Relaxed structures: YPdSb

In YPdSb, every Sb atom was replaced by P or As. Each began in the structure of YPdSb, and the atoms and the lattice relaxed within its symmetry.

YPdSb (F-43m), relaxed in TM (VASP):
{"group": "F-43m", "cell": {"a": 6.526}, "sites": [["Pd", "4c", 0.25, 0.25, 0.25], ["Sb", "4b", 0, 0, 0.5], ["Y", "4a", 0, 0, 0]]}

YPdSb (F-43m), relaxed in rSCAN (GPAW):
{"group": "F-43m", "cell": {"a": 6.57}, "sites": [["Pd", "4c", 0.25, 0.25, 0.25], ["Sb", "4b", 0, 0, 0.5], ["Y", "4a", 0, 0, 0]]}

YPdP (F-43m), relaxed in TM (VASP):
{"group": "F-43m", "cell": {"a": 6.201}, "sites": [["P", "4b", 0, 0, 0.5], ["Pd", "4c", 0.25, 0.25, 0.25], ["Y", "4a", 0, 0, 0]]}

YPdP (F-43m), relaxed in rSCAN (GPAW):
{"group": "F-43m", "cell": {"a": 6.231}, "sites": [["P", "4b", 0, 0, 0.5], ["Pd", "4c", 0.25, 0.25, 0.25], ["Y", "4a", 0, 0, 0]]}

YPdAs (F-43m), relaxed in TM (VASP):
{"group": "F-43m", "cell": {"a": 6.31}, "sites": [["As", "4b", 0, 0, 0.5], ["Pd", "4c", 0.25, 0.25, 0.25], ["Y", "4a", 0, 0, 0]]}

YPdAs (F-43m), relaxed in rSCAN (GPAW):
{"group": "F-43m", "cell": {"a": 6.344}, "sites": [["As", "4b", 0, 0, 0.5], ["Pd", "4c", 0.25, 0.25, 0.25], ["Y", "4a", 0, 0, 0]]}

YPdAs (F-43m), held on the lattice of YPdSb, relaxed in TM (VASP):
{"group": "F-43m", "cell": {"a": 6.526}, "sites": [["As", "4b", 0, 0, 0.5], ["Pd", "4c", 0.25, 0.25, 0.25], ["Y", "4a", 0, 0, 0]]}

YPdAs (F-43m), held on the lattice of YPdSb, relaxed in rSCAN (GPAW):
{"group": "F-43m", "cell": {"a": 6.57}, "sites": [["As", "4b", 0, 0, 0.5], ["Pd", "4c", 0.25, 0.25, 0.25], ["Y", "4a", 0, 0, 0]]}
